Crystal record: SnW4S3Se7 (P3m1)

This crystal was modelled from SnPt4S3Se7 (P3m1; itself made from PtSe2 by substitution) by replacing Pt by W.

Structure relaxed by r2SCAN+rVV10 in our DFT code. Relaxed separately: rVV10 (our DFT code) and vdW-DF3-opt2 (Quantum ESPRESSO).

Computing times, on virtual CPUs of a shared AMD EPYC server
Method | k-points | One run
r2SCAN+rVV10 (our DFT code) | 9×9×1 | 43 s on 2 CPUs
rVV10 (our DFT code) | 9×9×1 | 45 s on 1 CPU
vdW-DF3-opt2 (Quantum ESPRESSO) | 9×9×1 | not given
r2SCAN (our DFT code) | 9×9×1 | 53 s on 1 CPU
HSE06 (our DFT code) | 5×5×1 | 1.7 min on 2 CPUs
HSE12s (VASP) | 5×5×1 | not given
One run is the wall time to compute the 15-atom cell from scratch, at fixed geometry with those k-points, plus any analysis of its bands, orbitals and charges, which differs between methods.

The cell's proportions changed by 26% as it relaxed. A machine-learned potential finds that this structure, once disturbed, distorts and gains at least 126 meV per atom. The formation energy's elemental references include the S8 molecule. vdW-DF3-opt2 is a nonlocal van der Waals functional of the third generation, whose exchange and kernel were fitted together to molecular dimers. The density of states is a broadened average over interpolated bands, and can be 20% or more from the value at the Fermi level itself.

The crystal is trigonal (P3m1). Its primitive cell in extended XYZ format, in Å:
15
Lattice="3.431 0 0 -1.7155 2.9713 0 0 0 30.7738" pbc="T T T"
S 0 1.981 1.491
S 0 1.981 7.447
S 0 1.981 26.313
Se 1.715 0.99 4.402
Se 1.715 0.99 10.453
Se 1.715 0.99 16.983
Se 0 1.981 13.862
Se 1.715 0.99 23.27
Se 0 1.981 20.212
Se 1.715 0.99 29.22
Sn 0 0 12.154
W 0 0 0.078
W 0 0 6.035
W 0 0 18.598
W 0 0 24.901

Property | Method and value
Formation energy (eV/atom) | r2SCAN+rVV10 gives −0.364, rVV10 gives −0.262, vdW-DF3-opt2 gives −0.347
Volume per atom (Å³) | r2SCAN+rVV10 gives 20.91, rVV10 gives 21.63, vdW-DF3-opt2 gives 20.57
Bulk modulus (GPa) | rVV10 gives 44
Density of states within 0.4 eV of E_F (states/eV per atom) | r2SCAN+rVV10 gives 0.37, rVV10 gives 0.48, vdW-DF3-opt2 gives 0.46
Shear modulus (GPa) | rVV10 gives 25

It has no band gap in r2SCAN+rVV10, and the states at the Fermi level are mainly W d and Se p. The tight-binding model GFN1-xTB disagrees on the volume per atom, giving 17.69 Å³.

At 0 K, r2SCAN+rVV10 finds no imaginary vibration at the zone centre.